Mg2Zn3SSe4 (Imm2)

The starting structure is that of ZnSe (F-43m), with 2/5 of the Zn replaced by Mg and 1/5 of the Se replaced by S in one ordered arrangement.

Our DFT code relaxed the cell in HSE06, with our DFT code's soft PAW datasets, plane waves to 420 eV, Gaussian smearing of 0.02 eV. That geometry also served for r2SCAN+D3(BJ) (our DFT code). A copy was also relaxed with r2SCAN (our DFT code) and the machine-learned potential PET-OMat-S.

Computing times, on virtual CPUs of a shared Intel Xeon server
Method | k-points | One run
HSE06 (our DFT code) | 7×7×7 | 2.8 min on 12 CPUs
HSE06 (VASP) | 4×4×4 | not given
r2SCAN (our DFT code) | 7×7×7 | 2.1 min on 2 CPUs
r2SCAN+D3(BJ) (our DFT code) | 7×7×7 | 2.9 min on 1 CPU
HISS (our DFT code) | 4×4×4 | 3.6 min on 2 CPUs
PET-OMat-S | n/a | under 1 s on 1 CPU
One run is the wall time to compute the 10-atom cell from scratch, at fixed geometry with those k-points, plus any analysis of its bands, orbitals and charges, which differs between methods. Semilocal runs correct the energies, forces and stresses of HSE06 (VASP) and HISS (our DFT code) for a coarse k-mesh, and a single run's time leaves them out.

The formation energy's elemental references include the S8 molecule.

The crystal is orthorhombic (Imm2). Its primitive cell in POSCAR format:
Mg2Zn3SSe4
1.0
0 -4.0502 0
-4.0614 0 0
2.0307 -2.0251 -14.4014
Mg S Zn Se
2 1 3 4
Direct
0.4006 0.5994 0.1989
0.7927 0.2073 0.4146
0.7446 0.7554 0.5109
0.0038 0.9962 0.9923
0.2002 0.7998 0.5997
0.6021 0.3979 0.7958
0.9548 0.5452 0.0904
0.3468 0.1532 0.3065
0.1513 0.3487 0.6974
0.5532 0.9468 0.8937

Property | HSE06 | r2SCAN | PET-OMat-S | r2SCAN+D3(BJ)
Band gap (eV) | 2.80 | 2.35 | n/a | 2.30
Formation energy (eV/atom) | −1.104 | −1.117 | −0.945 | n/a
Volume per atom (Å³) | 23.69 | 23.40 | 24.16 | n/a
Bulk modulus (GPa) | n/a | n/a | 53 | n/a
Harmonic-mean electron mass (m_e) | n/a | 0.176 | n/a | 0.175
Harmonic-mean hole mass (m_e) | n/a | 0.49 | n/a | 0.49

In HSE06 the gap is direct; the valence edge is mainly Se p; the conduction edge is mainly Zn s and Se s.

At 0 K, PBEsol in our DFT code finds no imaginary vibration at the zone centre.